Relaxed structures: WS3

The crystal structure of WS3 was changed from P4/nmm to P6/mmm, P-421m, Pm-3m or P4/ncc. The composition was held, and the atoms and the lattice relaxed within each structure's symmetry.

WS3 (P4/mbm), unstable to distortion according to a learned potential, relaxed in PBE+D3(BJ) (VASP):
{"group": "P4/mbm", "cell": {"a": 12.079, "c": 3.743}, "sites": [["S", "4h", 0.234, 0.734, 0.5], ["S", "8i", 0.0128, 0.2858, 0], ["W", "4g", 0.1868, 0.3132, 0]]}

WS3 (P4/ncc), unstable to distortion according to a learned potential, relaxed in PBE+D3(BJ) (VASP):
{"group": "P4/ncc", "origin": 2, "cell": {"a": 5.819, "c": 11.063}, "sites": [["S", "4c", 0.25, 0.25, 0.0033], ["S", "8f", 0.1117, 0.6117, 0.25], ["W", "4c", 0.25, 0.25, 0.1949]]}
